Relaxed structures: Hf2Ti2BiSb

In Hf2Ti2BiSb, a fraction x of the Bi atoms was replaced by As. Every composition used one cell of 12 atoms with 2 of these sites, and the atoms and the lattice relaxed.

Hf2Ti2BiSb (I4mm), relaxed in r2SCAN (our DFT code):
{"group": "I4mm", "cell": {"a": 4.014, "c": 15.455}, "sites": [["Bi", "2a", 0, 0, 0.8091], ["Hf", "2a", 0, 0, 0.0031], ["Hf", "2a", 0, 0, 0.3565], ["Sb", "2a", 0, 0, 0.5442], ["Ti", "4b", 0, 0.5, 0.1734]]}

Hf2Ti2BiSb (I4mm), relaxed in PBEsol (our DFT code):
{"group": "I4mm", "cell": {"a": 3.975, "c": 15.371}, "sites": [["Bi", "2a", 0, 0, 0.8087], ["Hf", "2a", 0, 0, 0.0026], ["Hf", "2a", 0, 0, 0.3571], ["Sb", "2a", 0, 0, 0.5446], ["Ti", "4b", 0, 0.5, 0.1734]]}

Hf2Ti2BiSb (I4mm), relaxed in OFR2 (VASP):
{"group": "I4mm", "cell": {"a": 3.991, "c": 15.332}, "sites": [["Bi", "2a", 0, 0, 0.8097], ["Hf", "2a", 0, 0, 0.0035], ["Hf", "2a", 0, 0, 0.3558], ["Sb", "2a", 0, 0, 0.5437], ["Ti", "4b", 0, 0.5, 0.1735]]}

Hf2Ti2BiSb (I4mm), relaxed in HSE06 (our DFT code):
{"group": "I4mm", "cell": {"a": 3.988, "c": 15.543}, "sites": [["Bi", "2a", 0, 0, 0.8078], ["Hf", "2a", 0, 0, 0.0007], ["Hf", "2a", 0, 0, 0.3586], ["Sb", "2a", 0, 0, 0.5458], ["Ti", "4b", 0, 0.5, 0.1734]]}

Hf2Ti2BiSb (I4mm), relaxed in HSE03 (our DFT code):
{"group": "I4mm", "cell": {"a": 3.997, "c": 15.516}, "sites": [["Bi", "2a", 0, 0, 0.8081], ["Hf", "2a", 0, 0, 0.0015], ["Hf", "2a", 0, 0, 0.3579], ["Sb", "2a", 0, 0, 0.5454], ["Ti", "4b", 0, 0.5, 0.1734]]}

Hf2Ti2BiSb (I4mm), relaxed in optB88-vdW (CP2K):
{"group": "I4mm", "cell": {"a": 4.074, "c": 15.418}, "sites": [["Bi", "2a", 0, 0, 0.8112], ["Hf", "2a", 0, 0, 0.0071], ["Hf", "2a", 0, 0, 0.3533], ["Sb", "2a", 0, 0, 0.5422], ["Ti", "4b", 0, 0.5, 0.173]]}

Hf4Ti4BiAsSb2 (Amm2), relaxed in PBEsol (our DFT code):
{"group": "Amm2", "cell": {"a": 5.528, "b": 5.526, "c": 15.123}, "sites": [["As", "2b", 0.5, 0, 0.6929], ["Bi", "2a", 0, 0, 0.1908], ["Hf", "2a", 0, 0, 0.6459], ["Hf", "2a", 0, 0, 0.9979], ["Hf", "2b", 0.5, 0, 0.1479], ["Hf", "2b", 0.5, 0, 0.508], ["Sb", "2a", 0, 0, 0.4528], ["Sb", "2b", 0.5, 0, 0.9568], ["Ti", "8f", 0.2561, 0.2435, 0.8219]]}

Hf4Ti4BiAsSb2 (Amm2), relaxed in OFR2 (VASP):
{"group": "Amm2", "cell": {"a": 5.545, "b": 5.543, "c": 15.134}, "sites": [["As", "2b", 0.5, 0, 0.6922], ["Bi", "2a", 0, 0, 0.1898], ["Hf", "2a", 0, 0, 0.6463], ["Hf", "2a", 0, 0, 0.9975], ["Hf", "2b", 0.5, 0, 0.1481], ["Hf", "2b", 0.5, 0, 0.5079], ["Sb", "2a", 0, 0, 0.4536], ["Sb", "2b", 0.5, 0, 0.9572], ["Ti", "8f", 0.2555, 0.244, 0.822]]}

Hf4Ti4BiAsSb2 (Amm2), relaxed in HSE06 (our DFT code):
{"group": "Amm2", "cell": {"a": 5.554, "b": 5.553, "c": 15.267}, "sites": [["As", "2b", 0.5, 0, 0.6938], ["Bi", "2a", 0, 0, 0.1914], ["Hf", "2a", 0, 0, 0.6449], ["Hf", "2a", 0, 0, 0.999], ["Hf", "2b", 0.5, 0, 0.1465], ["Hf", "2b", 0.5, 0, 0.5088], ["Sb", "2a", 0, 0, 0.4523], ["Sb", "2b", 0.5, 0, 0.9556], ["Ti", "8f", 0.2556, 0.2439, 0.8221]]}

Hf4Ti4BiAsSb2 (Amm2), relaxed in HSE03 (our DFT code):
{"group": "Amm2", "cell": {"a": 5.563, "b": 5.562, "c": 15.257}, "sites": [["As", "2b", 0.5, 0, 0.3064], ["Bi", "2a", 0, 0, 0.8088], ["Hf", "2a", 0, 0, 0.0015], ["Hf", "2a", 0, 0, 0.3546], ["Hf", "2b", 0.5, 0, 0.4916], ["Hf", "2b", 0.5, 0, 0.8531], ["Sb", "2a", 0, 0, 0.5475], ["Sb", "2b", 0.5, 0, 0.0441], ["Ti", "8f", 0.2556, 0.2439, 0.1779]]}

Hf4Ti4BiAsSb2 (Amm2), relaxed in optB88-vdW (CP2K):
{"group": "Amm2", "cell": {"a": 5.624, "b": 5.621, "c": 15.318}, "sites": [["As", "2b", 0.5, 0, 0.3081], ["Bi", "2a", 0, 0, 0.8106], ["Hf", "2a", 0, 0, 0.0036], ["Hf", "2a", 0, 0, 0.3532], ["Hf", "2b", 0.5, 0, 0.4917], ["Hf", "2b", 0.5, 0, 0.8508], ["Sb", "2a", 0, 0, 0.5465], ["Sb", "2b", 0.5, 0, 0.042], ["Ti", "8f", 0.2566, 0.2428, 0.1782]]}

Hf2Ti2AsSb (I4mm), relaxed in r2SCAN (our DFT code):
{"group": "I4mm", "cell": {"a": 3.853, "c": 15.1}, "sites": [["As", "2a", 0, 0, 0.8078], ["Hf", "2a", 0, 0, 0.3509], ["Hf", "2a", 0, 0, 0.9907], ["Sb", "2a", 0, 0, 0.5459], ["Ti", "4b", 0, 0.5, 0.1822]]}

Hf2Ti2AsSb (I4mm), relaxed in PBEsol (our DFT code):
{"group": "I4mm", "cell": {"a": 3.818, "c": 14.997}, "sites": [["As", "2a", 0, 0, 0.8075], ["Hf", "2a", 0, 0, 0.3508], ["Hf", "2a", 0, 0, 0.9904], ["Sb", "2a", 0, 0, 0.5462], ["Ti", "4b", 0, 0.5, 0.1824]]}

Hf2Ti2AsSb (I4mm), relaxed in HSE06 (our DFT code):
{"group": "I4mm", "cell": {"a": 3.844, "c": 15.095}, "sites": [["As", "2a", 0, 0, 0.1932], ["Hf", "2a", 0, 0, 0.0094], ["Hf", "2a", 0, 0, 0.6486], ["Sb", "2a", 0, 0, 0.4533], ["Ti", "4b", 0, 0.5, 0.3178]]}

Hf2Ti2AsSb (I4mm), relaxed in HSE03 (our DFT code):
{"group": "I4mm", "cell": {"a": 3.849, "c": 15.095}, "sites": [["As", "2a", 0, 0, 0.1931], ["Hf", "2a", 0, 0, 0.0093], ["Hf", "2a", 0, 0, 0.6488], ["Sb", "2a", 0, 0, 0.4535], ["Ti", "4b", 0, 0.5, 0.3178]]}

Hf2Ti2AsSb (I4mm), relaxed in optB88-vdW (CP2K):
{"group": "I4mm", "cell": {"a": 3.872, "c": 15.241}, "sites": [["As", "2a", 0, 0, 0.8082], ["Hf", "2a", 0, 0, 0.3505], ["Hf", "2a", 0, 0, 0.9894], ["Sb", "2a", 0, 0, 0.5459], ["Ti", "4b", 0, 0.5, 0.1828]]}
